Relaxed structures: CdZnSSe

Films of CdZnSSe with (11-20) faces were cut to different thicknesses. Each has the bulk's composition, and bare surfaces. Indices refer to the conventional cell of the ordered crystal (P3m1). The in-plane lattice was held at the bulk's, and all atoms relaxed.

The (11-20) surface of CdZnSSe (P3m1), 4.1 Å film, relaxed in PBE (GPAW):
8
Lattice="6.8195 0 0 0 7.0754 0 0 0 15.0426" pbc="T T F"
Se 1.092 3.591 6.115
S 4.288 5.838 6.613
Zn 3.267 3.856 7.126
Cd 6.686 5.583 7.251
Cd 6.686 2.045 7.791
Zn 3.267 0.318 7.917
S 4.288 2.301 8.43
Se 1.092 0.053 8.927

The (11-20) surface of CdZnSSe (P3m1), 6.1 Å film, relaxed in PBE (GPAW):
12
Lattice="6.8195 0 0 0 7.0754 0 0 0 17.0852" pbc="T T F"
Se 1.049 3.357 6.197
S 4.194 5.963 6.548
Cd 6.623 5.538 6.774
Zn 3.244 3.927 6.997
Zn 3.591 0.006 8.543
S 4.244 2.415 8.543
Cd 0.079 2.469 8.543
Se 1.045 7.067 8.543
Zn 3.244 3.927 10.088
Cd 6.623 5.538 10.311
S 4.194 5.963 10.537
Se 1.049 3.357 10.888

The (11-20) surface of CdZnSSe (P3m1), 8.2 Å film, relaxed in PBE (GPAW):
16
Lattice="6.8195 0 0 0 7.0754 0 0 0 19.1278" pbc="T T F"
Se 1.059 3.422 6.068
S 4.19 5.915 6.646
Cd 6.621 5.515 6.904
Zn 3.188 3.898 7.087
Cd 6.814 2.419 8.274
Zn 3.548 0.025 8.544
Se 1.022 0.005 8.614
S 4.221 2.386 8.555
Se 1.022 3.543 10.514
Zn 3.548 3.562 10.584
S 4.221 5.923 10.572
Cd 6.814 5.956 10.854
Zn 3.188 0.361 12.041
Cd 6.621 1.977 12.223
S 4.19 2.377 12.482
Se 1.059 6.96 13.059
